Relaxed structures from a DFT study of P on Al's site in AlAs (F-43m)

They can include metastable forms, forms that only their symmetry keeps from distorting, and reference structures, such as a clean host or a free molecule. Many lattices were held, and may come from another functional.

A supercell with the defect (31 Al, 32 As and 1 P atoms, charge +2), relaxed in r2SCAN:
64
Lattice="0 11.3537 0 -11.3537 0 0 0 0 11.3537" pbc="T T T"
Al -5.676 0 0
P 0 0.001 0
Al -5.676 5.677 0
Al 0 5.677 0
Al -2.85 2.851 0.06
Al -8.503 8.504 0.059
As -9.977 1.377 1.378
As -4.277 1.421 1.422
As -7.113 4.241 1.42
As -1.422 4.276 1.422
As -9.932 7.077 1.422
As -4.242 7.112 1.42
As -7.078 9.932 1.422
As -1.378 9.976 1.378
Al -5.683 2.847 2.846
Al -8.507 5.671 2.846
Al -2.846 5.683 2.846
Al -5.67 8.508 2.846
Al -2.85 0.06 2.85
Al -0.06 2.851 2.85
Al -11.293 8.503 2.85
Al -8.503 11.294 2.85
As -7.113 1.419 4.242
As -9.934 4.241 4.242
As -1.42 7.112 4.242
As -4.242 9.933 4.242
As -1.422 1.421 4.277
As -4.26 4.26 4.26
As -7.094 7.094 4.26
As -9.932 9.932 4.277
Al -5.676 0 5.676
Al 0 0 5.676
Al -8.507 2.847 5.67
Al -2.846 2.847 5.683
Al -5.676 5.677 5.676
Al 0 5.677 5.676
Al -8.507 8.508 5.683
Al -2.846 8.508 5.67
As -9.932 1.421 7.078
As -4.242 1.42 7.113
As -1.42 4.241 7.113
As -7.094 4.26 7.094
As -9.934 7.112 7.113
As -4.26 7.094 7.094
As -7.113 9.933 7.113
As -1.422 9.932 7.078
Al -8.503 0.06 8.503
Al -5.67 2.847 8.507
Al -11.293 2.851 8.502
Al -8.507 5.683 8.507
Al -2.846 5.671 8.507
Al -5.683 8.508 8.507
Al -0.06 8.504 8.503
Al -2.85 11.294 8.503
As -7.078 1.421 9.932
As -4.242 4.241 9.934
As -9.932 4.276 9.932
As -7.113 7.112 9.934
As -1.422 7.077 9.932
As -4.277 9.932 9.932
As -1.378 1.377 9.977
As -9.977 9.976 9.977
Al -8.503 2.851 11.293
Al -2.85 8.503 11.293

A supercell with the defect (107 Al, 108 As and 1 P atoms, charge +2), relaxed in r2SCAN:
216
Lattice="0 17.0306 0 -17.0306 0 0 0 0 17.0306" pbc="T T T"
Al -11.329 0.001 -0.001
Al -5.701 0 0
P -0.001 -0.001 0.001
Al -8.515 2.843 0
Al -5.668 5.668 0.004
Al 0.001 5.702 -0.001
Al -14.188 8.516 0
Al -8.515 8.515 -0.001
Al -2.842 8.515 0
Al 0 11.329 0
Al -11.362 11.362 0.004
Al -8.516 14.188 0
Al -2.851 2.851 0.064
Al -14.18 14.18 0.064
As -15.653 1.377 1.374
As -9.929 1.421 1.42
As -4.283 1.421 1.422
As -12.797 4.234 1.421
As -7.098 4.259 1.418
As -1.422 4.283 1.422
As -15.61 7.102 1.42
As -9.942 7.089 1.417
As -4.26 7.098 1.418
As -12.771 9.932 1.418
As -7.09 9.941 1.417
As -1.421 9.929 1.421
As -15.609 12.748 1.422
As -9.933 12.771 1.418
As -4.235 12.795 1.423
As -12.748 15.609 1.422
As -7.102 15.609 1.421
As -1.379 15.652 1.379
Al -8.516 0 2.842
Al -11.351 2.834 2.834
Al -14.196 5.68 2.834
Al -8.518 5.679 2.839
Al -11.352 8.512 2.839
Al -5.68 8.518 2.84
Al 0 8.515 2.842
Al -2.835 11.349 2.836
Al -8.513 11.351 2.84
Al -5.681 14.195 2.836
Al -2.853 0.063 2.853
Al -5.695 2.854 2.854
Al -0.064 2.851 2.851
Al -2.854 5.695 2.854
Al -14.177 11.336 2.854
Al -16.968 14.178 2.853
Al -11.336 14.177 2.854
Al -14.18 16.966 2.851
As -12.797 1.421 4.233
As -15.61 4.233 4.233
As -1.423 12.795 4.236
As -4.235 15.608 4.236
As -7.099 1.418 4.26
As -1.422 1.421 4.283
As -9.939 4.254 4.254
As -4.262 4.262 4.262
As -12.776 7.091 4.254
As -7.098 7.097 4.257
As -1.418 7.098 4.26
As -15.613 9.932 4.26
As -9.934 9.932 4.257
As -4.256 9.937 4.256
As -12.769 12.769 4.262
As -7.093 12.775 4.256
As -15.609 15.608 4.283
As -9.933 15.612 4.26
Al -5.669 0.005 5.669
Al 0 0 5.701
Al -14.196 2.835 5.679
Al -8.518 2.839 5.679
Al -2.854 2.854 5.695
Al -11.354 5.677 5.676
Al -5.683 5.683 5.683
Al -0.004 5.668 5.668
Al -14.191 8.512 5.679
Al -8.516 8.515 5.678
Al -2.839 8.517 5.68
Al -11.348 11.348 5.683
Al -17.026 11.361 5.669
Al -5.677 11.353 5.677
Al -14.177 14.177 5.695
Al -8.513 14.191 5.68
Al -2.835 14.195 5.682
Al -11.362 17.026 5.668
As -15.61 1.42 7.101
As -9.942 1.416 7.089
As -4.26 1.418 7.099
As -12.776 4.255 7.091
As -7.098 4.256 7.098
As -1.418 4.259 7.098
As -15.615 7.089 7.089
As -9.936 7.095 7.095
As -4.257 7.097 7.098
As -12.775 9.933 7.098
As -7.096 9.935 7.096
As -1.417 9.941 7.09
As -15.613 12.771 7.099
As -9.934 12.774 7.098
As -4.256 12.775 7.093
As -12.771 15.613 7.098
As -7.09 15.613 7.09
As -1.421 15.609 7.102
Al -14.188 0 8.515
Al -8.515 0.001 8.515
Al -2.842 0 8.516
Al -11.35 2.84 8.511
Al -5.679 2.839 8.518
Al 0 2.843 8.515
Al -14.191 5.68 8.511
Al -8.515 5.679 8.515
Al -2.839 5.679 8.518
Al -11.352 8.516 8.515
Al -5.678 8.515 8.516
Al 0.001 8.515 8.515
Al -14.191 11.351 8.518
Al -8.516 11.352 8.516
Al -2.839 11.351 8.513
Al -11.352 14.192 8.518
Al -5.68 14.191 8.513
Al 0 14.188 8.516
As -12.77 1.419 9.931
As -7.089 1.416 9.942
As -1.42 1.421 9.929
As -15.612 4.26 9.931
As -9.932 4.257 9.932
As -4.254 4.254 9.939
As -12.774 7.098 9.932
As -7.095 7.095 9.936
As -1.417 7.089 9.942
As -15.615 9.942 9.942
As -9.936 9.935 9.936
As -4.257 9.932 9.934
As -12.776 12.776 9.939
As -7.098 12.774 9.934
As -1.418 12.771 9.933
As -15.61 15.61 9.929
As -9.942 15.614 9.942
As -4.26 15.612 9.933
Al 0.001 0.001 11.329
Al -14.175 2.855 11.334
Al -11.346 5.684 11.346
Al -5.683 11.348 11.348
Al -2.854 14.177 11.336
Al -11.362 0.006 11.361
Al -8.511 2.84 11.35
Al -2.834 2.834 11.351
Al -17.025 5.669 11.362
Al -5.676 5.677 11.354
Al -14.191 8.52 11.35
Al -8.515 8.516 11.352
Al -2.839 8.512 11.352
Al -11.354 11.355 11.354
Al -0.004 11.362 11.362
Al -14.196 14.196 11.351
Al -8.518 14.192 11.352
Al -5.668 17.026 11.362
As -15.607 1.423 12.746
As -1.422 15.609 12.748
As -9.931 1.419 12.77
As -4.233 1.421 12.797
As -1.421 4.234 12.797
As -12.768 4.263 12.768
As -7.091 4.255 12.776
As -15.612 7.099 12.77
As -9.932 7.098 12.774
As -4.254 7.091 12.776
As -12.776 9.94 12.776
As -7.098 9.933 12.775
As -1.418 9.932 12.771
As -15.61 12.798 12.797
As -9.939 12.776 12.776
As -4.262 12.769 12.769
As -12.797 15.61 12.797
As -7.098 15.613 12.771
Al -8.515 0 14.188
Al -14.178 0.067 14.178
Al -5.679 2.835 14.196
Al -16.964 2.853 14.178
Al -11.334 2.855 14.175
Al -14.175 5.697 14.175
Al -8.511 5.68 14.191
Al -2.834 5.68 14.196
Al -11.35 8.52 14.191
Al -5.679 8.512 14.191
Al 0 8.516 14.188
Al -2.854 11.336 14.177
Al -14.196 11.352 14.196
Al -8.518 11.351 14.191
Al -11.351 14.196 14.196
Al -5.695 14.177 14.177
Al -0.064 14.18 14.18
Al -2.851 16.966 14.18
As -12.746 1.423 15.607
As -7.101 1.42 15.61
As -4.233 4.233 15.61
As -15.607 4.285 15.607
As -9.931 4.26 15.612
As -12.77 7.099 15.612
As -7.089 7.089 15.615
As -1.42 7.102 15.61
As -15.61 9.93 15.61
As -9.942 9.942 15.615
As -4.26 9.932 15.613
As -1.422 12.748 15.609
As -12.797 12.798 15.61
As -7.099 12.771 15.613
As -9.929 15.61 15.61
As -4.283 15.608 15.609
As -1.374 1.377 15.653
As -15.653 15.657 15.653
Al -14.178 2.853 16.964
Al -11.362 5.669 17.025
Al -5.669 11.361 17.026
Al -2.853 14.178 16.968

A supercell with the defect (31 Al, 32 As and 1 P atoms, charge +2), relaxed in HSE06 with r2SCAN's correction to the forces for the k-mesh:
64
Lattice="0 11.3524 0 -11.3524 0 0 0 0 11.3524" pbc="T T T"
Al -5.676 0.001 -0.001
Al -5.676 5.677 0.001
Al 0.001 5.677 -0.001
Al -2.849 2.85 0.061
Al -8.502 8.503 0.061
As -9.981 1.372 1.374
As -4.277 1.422 1.422
As -7.112 4.24 1.42
As -1.422 4.276 1.422
As -9.931 7.075 1.422
As -4.24 7.112 1.419
As -7.076 9.93 1.422
As -1.371 9.981 1.371
Al -2.848 0.061 2.848
Al -5.683 2.847 2.846
Al -0.061 2.85 2.849
Al -8.505 5.67 2.846
Al -2.846 5.684 2.846
Al -11.291 8.504 2.848
Al -5.668 8.507 2.846
Al -8.502 11.292 2.849
As -7.112 1.419 4.242
As -9.934 4.24 4.242
As -1.419 7.112 4.24
As -4.24 9.934 4.24
As -1.422 1.422 4.277
As -4.26 4.259 4.26
As -7.093 7.093 4.26
As -9.931 9.93 4.277
Al -5.675 -0.001 5.675
Al 0.001 0.001 5.676
Al -8.506 2.846 5.67
Al -2.846 2.847 5.683
Al -5.676 5.677 5.676
Al -0.001 5.677 5.676
Al -8.505 8.506 5.683
Al -2.846 8.507 5.668
As -9.931 1.421 7.077
As -4.242 1.419 7.112
As -1.42 4.24 7.112
As -7.094 4.259 7.094
As -9.934 7.111 7.112
As -4.26 7.093 7.093
As -7.113 9.933 7.113
As -1.422 9.93 7.076
Al -8.503 0.06 8.503
Al -11.292 2.85 8.503
Al -5.67 2.846 8.506
Al -8.506 5.683 8.506
Al -2.846 5.67 8.505
Al -5.683 8.506 8.505
Al -0.061 8.503 8.502
Al -2.849 11.292 8.502
As -7.077 1.421 9.931
As -4.242 4.24 9.934
As -9.931 4.275 9.931
As -7.112 7.111 9.934
As -1.422 7.075 9.931
As -4.277 9.93 9.931
As -1.374 1.372 9.981
As -9.981 9.979 9.981
Al -8.503 2.85 11.292
Al -2.848 8.504 11.291
P -11.351 0.002 11.351

A supercell with the defect (31 Al, 32 As and 1 P atoms, charge +2), relaxed in PBEsol with r2SCAN's correction to the forces for the k-mesh:
64
Lattice="0 11.3638 0 -11.3638 0 0 0 0 11.3638" pbc="T T T"
Al -5.682 0.001 -0.001
P 0 0 0
Al 0.001 5.682 -0.001
Al -2.85 2.851 0.059
Al -8.513 8.514 0.059
As -9.986 1.378 1.379
As -4.283 1.422 1.424
As -7.12 4.244 1.422
As -1.424 4.281 1.424
As -9.942 7.081 1.424
As -4.246 7.118 1.422
As -7.082 9.94 1.424
As -1.378 9.986 1.378
Al -5.688 2.85 2.849
Al -8.514 5.676 2.849
Al -2.849 5.688 2.849
Al -5.675 8.515 2.849
Al -2.85 0.06 2.85
Al -0.059 2.851 2.85
Al -11.304 8.513 2.851
Al -8.513 11.304 2.85
As -7.12 1.421 4.245
As -9.943 4.244 4.245
As -1.422 7.118 4.246
As -4.246 9.942 4.246
As -1.424 1.422 4.283
As -4.265 4.263 4.265
As -7.101 7.099 4.265
As -9.942 9.94 4.283
Al -5.682 0.001 5.681
Al 0.001 0.001 5.682
Al -2.849 2.85 5.688
Al -8.513 2.85 5.674
Al -11.362 5.682 5.682
Al -5.681 5.683 5.681
Al -8.514 8.515 5.688
Al -2.849 8.515 5.675
As -9.94 1.423 7.082
As -4.245 1.421 7.12
As -1.422 4.244 7.12
As -7.1 4.264 7.1
As -9.943 7.119 7.12
As -4.265 7.099 7.101
As -7.12 9.942 7.12
As -1.424 9.94 7.082
Al -8.513 0.06 8.513
Al -11.303 2.851 8.512
Al -5.675 2.85 8.514
Al -8.513 5.689 8.514
Al -2.849 5.676 8.514
Al -5.688 8.515 8.514
Al -0.059 8.514 8.513
Al -2.85 11.304 8.513
As -7.082 1.423 9.941
As -4.245 4.244 9.943
As -9.94 4.282 9.941
As -7.12 7.119 9.943
As -1.424 7.081 9.942
As -4.283 9.94 9.942
As -1.379 1.378 9.986
As -9.986 9.986 9.986
Al -8.513 2.851 11.304
Al -2.85 8.513 11.304
Al -5.682 5.682 11.362
